Crystal record: PdNi2Zn (P4/mmm)

This crystal was modelled from PdNi2Al (P4/mmm) by replacing Al by Zn.

Structure relaxed by r2SCAN in our DFT code. Also run on that structure: AM05+SOC (VASP). Relaxed separately: the hybrid HSE06 (our DFT code) and PBEsol (our DFT code).

Computing times, on virtual CPUs of a shared AMD EPYC server
Method | k-points | One run
r2SCAN (our DFT code) | 11×11×10 | 79 s on 1 CPU
PBEsol (our DFT code) | 11×11×10 | 39 s on 1 CPU
AM05+SOC (VASP) | 11×11×10 | not given
r2SCAN+rVV10 (our DFT code) | 11×11×10 | 43 s on 1 CPU
rMS-RPBEl (VASP) | 11×11×10 | not given
HSE06 (our DFT code) | 9×9×8 | 60 s on 6 CPUs
HSE03 (our DFT code) | 9×9×8 | 1.8 min on 6 CPUs
PBEsol+DMFT (w2dynamics) | 16×16×16 | not given
One run is the wall time to compute the 4-atom cell from scratch, at fixed geometry with those k-points, plus any analysis of its bands, orbitals and charges, which differs between methods. DMFT's k-points and times are for primitive cells, which can have fewer atoms, and one run covers its bands and all the iterations of its loop.

r2SCAN tends to overstate a metal's moments. The Fermi velocity is from interpolated bands, which at times puts it 10 to 20% too low. HSE06 tends to make a metal's bands too wide and its moments too large, so a GGA is often nearer to measurement. The density of states is a broadened average over interpolated bands, and can be 20% or more from the value at the Fermi level itself. The spins were started parallel, and another order may lie lower.

data_PdNi2Zn
_symmetry_space_group_name_H-M 'P4/mmm'
_symmetry_Int_Tables_number 123
_cell_length_a 3.607
_cell_length_b 3.607
_cell_length_c 3.775
_cell_angle_alpha 90
_cell_angle_beta 90
_cell_angle_gamma 90
loop_
_atom_site_label
_atom_site_fract_x
_atom_site_fract_y
_atom_site_fract_z
Zn1 0.5 0.5 0
Ni1 0 0.5 0.5
Pd1 0 0 0

At 0 K, r2SCAN finds no imaginary vibration at the zone centre.

Property | r2SCAN | HSE06 | PBEsol | AM05+SOC
Formation energy (eV/atom) | −0.159 | −0.340 | −0.162 | n/a
Spin moment per atom (μB) | 0.35 | 0.44 | 0.29 | 0.29
Volume per atom (Å³) | 12.28 | 13.21 | 12.08 | n/a
Bulk modulus (GPa) | n/a | n/a | 190 | n/a
Density of states at E_F (states/eV per atom) | 0.67 | 0.24 | 0.96 | 1.05
Shear modulus (GPa) | n/a | n/a | 68 | n/a
Debye temperature from elasticity (K) | n/a | n/a | 381 | n/a
Highest phonon at Γ (cm⁻¹) | 256 | 230 | 261 | n/a
Mean Fermi velocity (10⁵ m/s) | 3.6 | n/a | 2.8 | n/a

It has no band gap in r2SCAN, and the states at the Fermi level are mainly Ni d. It has none in HSE06 or HSE03 either. With 14×14×14 k-points in place of 11×11×10, r2SCAN gives a mean Fermi velocity of 3.9 × 10⁵ m/s. Dynamical mean-field theory (PBEsol+DMFT in w2dynamics; U = 8.5 eV and J = 0.93 eV on Ni d; U = 5.1 eV and J = 0.7 eV on Pd d) describes the paramagnet at 600 K. Such results depend on U and J. The paramagnet is a Fermi liquid. It has a mass enhancement of 2.8 and no large unscreened d moment.